Relaxed structures: Ga3Se2S

Biaxial strain was applied to a sheet of Ga3Se2S in its plane. Positive strain is tensile. Only the atoms relaxed in the strained cells.

A sheet of Ga3Se2S, relaxed in PBE (GPAW):
12
Lattice="9.938 0.0009 0 -0.7122 3.6934 0 0 0 17.8777" pbc="T T F"
Se 2.172 0.419 6.47
Se 8.49 1.637 6.487
S 4.981 2.876 6.675
Ga 0.017 0.003 7.67
Ga 6.364 1.227 7.725
Ga 2.874 2.47 7.694
Ga 0.047 0.009 10.147
Ga 6.389 1.232 10.203
Ga 2.816 2.458 10.169
S 2.135 0.412 11.207
Se 8.563 1.651 11.364
Se 4.944 2.869 11.404

A sheet of Ga3Se2S, -1.5% biaxial strain in its plane, relaxed in PBE (GPAW):
12
Lattice="9.789 0.0008 0 -0.7015 3.6381 0 0 0 17.8777" pbc="T T F"
Se 2.14 0.413 6.445
Se 8.361 1.612 6.459
S 4.907 2.833 6.651
Ga 0.016 0.003 7.668
Ga 6.271 1.209 7.727
Ga 2.828 2.432 7.697
Ga 0.043 0.008 10.143
Ga 6.295 1.214 10.203
Ga 2.776 2.422 10.17
S 2.102 0.405 11.232
Se 8.436 1.627 11.391
Se 4.87 2.826 11.43

A sheet of Ga3Se2S, +1.5% biaxial strain in its plane, relaxed in PBE (GPAW):
12
Lattice="10.0871 0.0009 0 -0.7229 3.7489 0 0 0 17.8777" pbc="T T F"
Se 2.205 0.425 6.496
Se 8.618 1.662 6.515
S 5.054 2.919 6.7
Ga 0.017 0.003 7.671
Ga 6.457 1.245 7.724
Ga 2.919 2.507 7.69
Ga 0.051 0.01 10.15
Ga 6.484 1.25 10.204
Ga 2.856 2.495 10.168
S 2.168 0.418 11.182
Se 8.691 1.676 11.337
Se 5.018 2.912 11.378

A sheet of Ga3Se2S, +3% biaxial strain in its plane, relaxed in PBE (GPAW):
12
Lattice="10.2362 0.0009 0 -0.7335 3.8043 0 0 0 17.8777" pbc="T T F"
Se 2.238 0.431 6.521
Se 8.746 1.686 6.542
S 5.128 2.962 6.726
Ga 0.017 0.003 7.672
Ga 6.551 1.263 7.723
Ga 2.965 2.545 7.687
Ga 0.056 0.011 10.153
Ga 6.579 1.269 10.205
Ga 2.897 2.531 10.167
S 2.2 0.424 11.156
Se 8.819 1.7 11.311
Se 5.092 2.955 11.352
